Relaxed structures: Cu6ZnBi

Biaxial strain was applied to Cu6ZnBi in the (010) plane. Positive strain is tensile. Indices refer to the conventional cell of the ordered crystal (Pmm2). The atoms and the rest of the lattice relaxed, so that the only stress is the imposed one.

Cu6ZnBi (Pmm2), relaxed in r2SCAN (VASP):
{"group": "Pmm2", "cell": {"a": 4.209, "b": 5.743, "c": 4.605}, "sites": [["Bi", "1a", 0, 0, 0.329], ["Cu", "1b", 0, 0.5, 0.3268], ["Cu", "1c", 0.5, 0, 0.738], ["Cu", "2g", 0, 0.2825, 0.8281], ["Cu", "2h", 0.5, 0.2869, 0.1484], ["Zn", "1d", 0.5, 0.5, 0.6531]]}

Cu6ZnBi (Pmm2), relaxed in PBE (VASP):
{"group": "Pmm2", "cell": {"a": 4.258, "b": 5.834, "c": 4.676}, "sites": [["Bi", "1a", 0, 0, 0.3294], ["Cu", "1b", 0, 0.5, 0.3266], ["Cu", "1c", 0.5, 0, 0.7413], ["Cu", "2g", 0, 0.2825, 0.828], ["Cu", "2h", 0.5, 0.2878, 0.1478], ["Zn", "1d", 0.5, 0.5, 0.6512]]}

Cu6ZnBi (Pmm2), -2% biaxial strain in the (010) plane, relaxed in r2SCAN (VASP):
{"group": "Pmm2", "cell": {"a": 4.124, "b": 5.989, "c": 4.512}, "sites": [["Bi", "1a", 0, 0, 0.3168], ["Cu", "1b", 0, 0.5, 0.3224], ["Cu", "1c", 0.5, 0, 0.7523], ["Cu", "2g", 0, 0.2861, 0.821], ["Cu", "2h", 0.5, 0.2927, 0.1544], ["Zn", "1d", 0.5, 0.5, 0.6577]]}

Cu6ZnBi (Pmm2), -2% biaxial strain in the (010) plane, relaxed in PBE (VASP):
{"group": "Pmm2", "cell": {"a": 4.173, "b": 6.072, "c": 4.584}, "sites": [["Bi", "1a", 0, 0, 0.3188], ["Cu", "1b", 0, 0.5, 0.3225], ["Cu", "1c", 0.5, 0, 0.755], ["Cu", "2g", 0, 0.2861, 0.8209], ["Cu", "2h", 0.5, 0.2931, 0.1532], ["Zn", "1d", 0.5, 0.5, 0.6553]]}

Cu6ZnBi (Pmm2), -1% biaxial strain in the (010) plane, relaxed in r2SCAN (VASP):
{"group": "Pmm2", "cell": {"a": 4.166, "b": 5.854, "c": 4.558}, "sites": [["Bi", "1a", 0, 0, 0.3233], ["Cu", "1b", 0, 0.5, 0.3255], ["Cu", "1c", 0.5, 0, 0.7441], ["Cu", "2g", 0, 0.2843, 0.8252], ["Cu", "2h", 0.5, 0.29, 0.1511], ["Zn", "1d", 0.5, 0.5, 0.6545]]}

Cu6ZnBi (Pmm2), -1% biaxial strain in the (010) plane, relaxed in PBE (VASP):
{"group": "Pmm2", "cell": {"a": 4.215, "b": 5.945, "c": 4.63}, "sites": [["Bi", "1a", 0, 0, 0.3245], ["Cu", "1b", 0, 0.5, 0.3247], ["Cu", "1c", 0.5, 0, 0.7475], ["Cu", "2g", 0, 0.2845, 0.8248], ["Cu", "2h", 0.5, 0.2905, 0.1502], ["Zn", "1d", 0.5, 0.5, 0.6532]]}

Cu6ZnBi (Pmm2), +1% biaxial strain in the (010) plane, relaxed in r2SCAN (VASP):
{"group": "Pmm2", "cell": {"a": 4.25, "b": 5.651, "c": 4.65}, "sites": [["Bi", "1a", 0, 0, 0.3328], ["Cu", "1b", 0, 0.5, 0.3282], ["Cu", "1c", 0.5, 0, 0.7324], ["Cu", "2g", 0, 0.28, 0.8306], ["Cu", "2h", 0.5, 0.2845, 0.1466], ["Zn", "1d", 0.5, 0.5, 0.6522]]}

Cu6ZnBi (Pmm2), +1% biaxial strain in the (010) plane, relaxed in PBE (VASP):
{"group": "Pmm2", "cell": {"a": 4.301, "b": 5.737, "c": 4.724}, "sites": [["Bi", "1a", 0, 0, 0.3338], ["Cu", "1b", 0, 0.5, 0.3278], ["Cu", "1c", 0.5, 0, 0.7359], ["Cu", "2g", 0, 0.2804, 0.8309], ["Cu", "2h", 0.5, 0.2851, 0.1456], ["Zn", "1d", 0.5, 0.5, 0.6495]]}

Cu6ZnBi (Pmm2), +2% biaxial strain in the (010) plane, relaxed in r2SCAN (VASP):
{"group": "Pmm2", "cell": {"a": 4.292, "b": 5.564, "c": 4.696}, "sites": [["Bi", "1a", 0, 0, 0.3369], ["Cu", "1b", 0, 0.5, 0.329], ["Cu", "1c", 0.5, 0, 0.7289], ["Cu", "2g", 0, 0.2779, 0.8331], ["Cu", "2h", 0.5, 0.2817, 0.1442], ["Zn", "1d", 0.5, 0.5, 0.6507]]}

Cu6ZnBi (Pmm2), +2% biaxial strain in the (010) plane, relaxed in PBE (VASP):
{"group": "Pmm2", "cell": {"a": 4.343, "b": 5.652, "c": 4.771}, "sites": [["Bi", "1a", 0, 0, 0.3376], ["Cu", "1b", 0, 0.5, 0.3282], ["Cu", "1c", 0.5, 0, 0.7323], ["Cu", "2g", 0, 0.278, 0.8331], ["Cu", "2h", 0.5, 0.2825, 0.1437], ["Zn", "1d", 0.5, 0.5, 0.6483]]}

Cu6ZnBi (Pmm2), +2% biaxial strain in the (010) plane, other dimensions held, relaxed in r2SCAN (VASP):
{"group": "Pmm2", "cell": {"a": 4.292, "b": 5.746, "c": 4.696}, "sites": [["Bi", "1a", 0, 0, 0.3327], ["Cu", "1b", 0, 0.5, 0.3281], ["Cu", "1c", 0.5, 0, 0.7387], ["Cu", "2g", 0, 0.2829, 0.8311], ["Cu", "2h", 0.5, 0.2872, 0.1442], ["Zn", "1d", 0.5, 0.5, 0.65]]}

Cu6ZnBi (Pmm2), +2% biaxial strain in the (010) plane, other dimensions held, relaxed in PBE (VASP):
{"group": "Pmm2", "cell": {"a": 4.343, "b": 5.833, "c": 4.771}, "sites": [["Bi", "1a", 0, 0, 0.3339], ["Cu", "1b", 0, 0.5, 0.3271], ["Cu", "1c", 0.5, 0, 0.743], ["Cu", "2g", 0, 0.2828, 0.831], ["Cu", "2h", 0.5, 0.2881, 0.1433], ["Zn", "1d", 0.5, 0.5, 0.6473]]}
